Relaxed structures: Rb4AuICl2

One point defect at a time was put into Rb4AuICl2: I vacancy; Au vacancy. The perfect cell has 32 atoms. Its lattice was held, and the atoms relaxed.

A neutral I vacancy in Rb4AuICl2 (P2/m), 32-atom cell, spin-polarized, relaxed in r2SCAN:
{"group": "C2/m", "cell": {"a": 16.821, "b": 19.428, "c": 9.809, "beta": 124.84}, "sites": [["Au", "8j", 0.2483, 0.1245, 0.0015], ["Cl", "2c", 0, 0, 0.5], ["Cl", "2d", 0, 0.5, 0.5], ["Cl", "4h", 0, 0.2469, 0.5], ["Cl", "8j", 0.2498, 0.1246, 0.4993], ["I", "2b", 0, 0.5, 0], ["I", "4g", 0, 0.2497, 0], ["Rb", "4i", 0.2408, 0, 0.7333], ["Rb", "4i", 0.2444, 0.5, 0.7329], ["Rb", "8j", 0.0045, 0.3745, 0.2757], ["Rb", "8j", 0.0057, 0.122, 0.2701], ["Rb", "8j", 0.2397, 0.2489, 0.7301]]}

A neutral I vacancy in Rb4AuICl2 (P2/m), 32-atom cell, spin-polarized, relaxed in PBEsol:
{"group": "C2/m", "cell": {"a": 16.581, "b": 19.149, "c": 9.71, "beta": 124.68}, "sites": [["Au", "8j", 0.2474, 0.1244, 0.0012], ["Cl", "2c", 0, 0, 0.5], ["Cl", "2d", 0, 0.5, 0.5], ["Cl", "4h", 0, 0.2475, 0.5], ["Cl", "8j", 0.2493, 0.1244, 0.4988], ["I", "2b", 0, 0.5, 0], ["I", "4g", 0, 0.2492, 0], ["Rb", "4i", 0.241, 0, 0.7344], ["Rb", "4i", 0.2433, 0.5, 0.7318], ["Rb", "8j", 0.0041, 0.3745, 0.2743], ["Rb", "8j", 0.0058, 0.1228, 0.2716], ["Rb", "8j", 0.2401, 0.249, 0.7308]]}

A neutral Au vacancy in Rb4AuICl2 (P2/m), 32-atom cell, spin-polarized, relaxed in r2SCAN:
{"group": "C2/m", "cell": {"a": 16.821, "b": 19.428, "c": 9.809, "beta": 124.84}, "sites": [["Au", "2b", 0, 0.5, 0], ["Au", "4g", 0, 0.2493, 0], ["Cl", "2c", 0, 0, 0.5], ["Cl", "2d", 0, 0.5, 0.5], ["Cl", "4h", 0, 0.2505, 0.5], ["Cl", "8j", 0.2495, 0.3748, 0.499], ["I", "8j", 0.2498, 0.1248, 0.9993], ["Rb", "4i", 0.2424, 0.5, 0.7221], ["Rb", "4i", 0.2453, 0, 0.7249], ["Rb", "8j", 0.0094, 0.3749, 0.2684], ["Rb", "8j", 0.0101, 0.1261, 0.2725], ["Rb", "8j", 0.2456, 0.2503, 0.7261]]}

A neutral Au vacancy in Rb4AuICl2 (P2/m), 32-atom cell, spin-polarized, relaxed in PBEsol:
{"group": "C2/m", "cell": {"a": 16.581, "b": 19.149, "c": 9.71, "beta": 124.68}, "sites": [["Au", "2b", 0, 0.5, 0], ["Au", "4g", 0, 0.2486, 0], ["Cl", "2c", 0, 0, 0.5], ["Cl", "2d", 0, 0.5, 0.5], ["Cl", "4h", 0, 0.251, 0.5], ["Cl", "8j", 0.2497, 0.3749, 0.4995], ["I", "8j", 0.2492, 0.1246, 0.9992], ["Rb", "4i", 0.2408, 0.5, 0.7205], ["Rb", "4i", 0.2455, 0, 0.7257], ["Rb", "8j", 0.009, 0.3748, 0.2671], ["Rb", "8j", 0.0102, 0.1269, 0.274], ["Rb", "8j", 0.2462, 0.2503, 0.7272]]}
